Relaxed structures: Pd

The outermost plane of Pd on both faces of a (111) film of Pd was replaced by Ru, Pt or Au. The film has 6 atoms in its cell. They relaxed, at the in-plane lattice that an earlier step gave it.

A (111) film of Pd, about 13 Å thick, relaxed in PBEsol (GPAW):
6
Lattice="2.7398 0 0 -1.3699 2.3727 0 0 0 24.1962" pbc="T T F"
Pd 0 1.582 6.497
Pd 1.37 0.791 8.747
Pd 0 0 10.98
Pd 0 1.582 13.216
Pd 1.37 0.791 15.449
Pd 0 0 17.699

A (111) film of Pd, about 13 Å thick, with Ru for the outermost Pd, relaxed in PBEsol (GPAW):
6
Lattice="2.7398 0 0 -1.3699 2.3727 0 0 0 24.1698" pbc="T T F"
Ru 0 1.582 6.591
Pd 1.37 0.791 8.701
Pd 0 0 10.957
Pd 0 1.582 13.213
Pd 1.37 0.791 15.468
Ru 0 0 17.579

A (111) film of Pd, about 13 Å thick, with Pt for the outermost Pd, relaxed in PBEsol (GPAW):
6
Lattice="2.7398 0 0 -1.3699 2.3727 0 0 0 24.1698" pbc="T T F"
Pt 0 1.582 6.466
Pd 1.37 0.791 8.742
Pd 0 0 10.969
Pd 0 1.582 13.201
Pd 1.37 0.791 15.428
Pt 0 0 17.704

A (111) film of Pd, about 13 Å thick, with Au for the outermost Pd, relaxed in PBEsol (GPAW):
6
Lattice="2.7398 0 0 -1.3699 2.3727 0 0 0 24.1698" pbc="T T F"
Au 0 1.582 6.327
Pd 1.37 0.791 8.713
Pd 0 0 10.964
Pd 0 1.582 13.206
Pd 1.37 0.791 15.457
Au 0 0 17.843
